Relaxed structures: CdGa2O4

One point defect at a time was put into CdGa2O4: O vacancy; Cd vacancy; H interstitial. The perfect cell has 28 atoms. Its lattice was held, and the atoms relaxed.

A neutral O vacancy in CdGa2O4 (Fd-3m), 28-atom cell, relaxed in r2SCAN (VASP):
27
Lattice="-4.3201 -4.3201 0 -4.3201 4.3201 0 0 0 -8.6402" pbc="T T T"
O -0.908 0.908 -7.698
O -3.381 3.381 -7.726
Ga -7.526 1.063 -7.597
Ga -5.383 3.205 -7.597
O -3.064 -1.256 -7.384
O -5.517 1.197 -7.383
Cd -2.151 2.151 -6.447
O -7.352 1.172 -5.567
O -5.492 3.032 -5.567
Ga -3.17 -1.15 -5.412
Ga -5.356 1.036 -5.379
O -5.156 -0.987 -5.159
O -3.333 0.836 -5.159
Cd -0.047 0.047 -4.318
O -5.222 0.902 -3.343
Ga -5.464 -1.059 -3.183
Ga -3.261 1.144 -3.183
O -1.26 1.26 -3.058
O -3.107 3.107 -3.095
Cd -2.484 -1.836 -2.48
O -5.584 -1.238 -1.214
O -3.082 1.264 -1.214
Ga -1.072 1.072 -1.056
Ga -3.275 3.275 -1.086
O -3.375 -3.353 -0.96
O -0.967 -0.945 -0.96
Cd -4.299 -0.021 -0.021

A neutral Cd vacancy in CdGa2O4 (Fd-3m), 28-atom cell, spin-polarized, relaxed in r2SCAN (VASP):
{"group": "P-4m2", "cell": {"a": 6.11, "c": 8.64}, "sites": [["Cd", "1c", 0.5, 0.5, 0.5], ["Cd", "2g", 0, 0.5, 0.7534], ["Ga", "4j", 0, 0.2504, 0.375], ["Ga", "4k", 0.2559, 0.5, 0.123], ["O", "4j", 0, 0.2126, 0.6084], ["O", "4j", 0, 0.3002, 0.1385], ["O", "4k", 0.2135, 0.5, 0.3574], ["O", "4k", 0.2889, 0.5, 0.8915]]}

A neutral H interstitial in CdGa2O4 (Fd-3m), 28-atom cell, relaxed in r2SCAN (VASP):
29
Lattice="-4.3201 -4.3201 0 -4.3201 4.3201 0 0 0 -8.6402" pbc="T T T"
O -0.921 0.869 -7.731
O -3.384 3.335 -7.735
Ga -7.567 1.023 -7.587
Ga -5.385 3.193 -7.589
O -3.081 -1.285 -7.452
O -5.558 1.187 -7.464
Cd -2.128 2.129 -6.492
O -7.377 1.246 -5.603
O -5.537 3.058 -5.599
Ga -3.222 -1.095 -5.466
Ga -5.383 1.04 -5.525
O -3.387 0.87 -5.275
O -5.277 -0.904 -5.2
Cd -8.533 -0.04 -4.412
H -5.051 2.261 -3.601
O -5.198 1.302 -3.469
O -3.477 -0.929 -3.412
Ga -5.39 -1.316 -3.274
Ga -3.161 0.997 -3.273
O -1.199 1.081 -3.114
O -3.028 3.022 -3.121
Cd -2.356 -2.111 -2.016
O -5.53 -1.331 -1.294
O -3.063 1.161 -1.285
Ga -1.085 0.979 -1.07
Ga -3.22 3.152 -1.096
O -7.735 0.804 -0.928
O -5.224 3.316 -0.941
Cd -4.331 -0.056 -0.051

A neutral H interstitial in CdGa2O4 (Fd-3m), 28-atom cell, relaxed in PBEsol (Quantum ESPRESSO):
29
Lattice="-4.3129 -4.3129 0 -4.3129 4.3129 0 0 0 -8.6258" pbc="T T T"
O -0.923 0.876 -7.71
O -3.375 3.331 -7.718
Ga -7.553 1.024 -7.574
Ga -5.376 3.191 -7.573
O -5.542 1.182 -7.458
O -3.075 -1.28 -7.436
Cd -2.134 2.124 -6.48
O -7.364 1.234 -5.589
O -5.522 3.05 -5.58
Ga -3.215 -1.098 -5.452
Ga -5.371 1.028 -5.521
O -3.379 0.867 -5.265
O -5.265 -0.916 -5.199
Cd -8.521 -0.036 -4.402
H -5.038 2.276 -3.638
O -5.196 1.302 -3.461
O -3.469 -0.935 -3.4
Ga -5.382 -1.317 -3.272
Ga -3.163 0.993 -3.264
O -1.198 1.075 -3.109
O -3.029 3.023 -3.118
Cd -2.342 -2.111 -2.015
O -5.522 -1.32 -1.29
O -3.065 1.159 -1.276
Ga -1.084 0.984 -1.066
Ga -3.217 3.148 -1.092
O -7.721 0.812 -0.928
O -5.22 3.314 -0.938
Cd -4.319 -0.064 -0.05
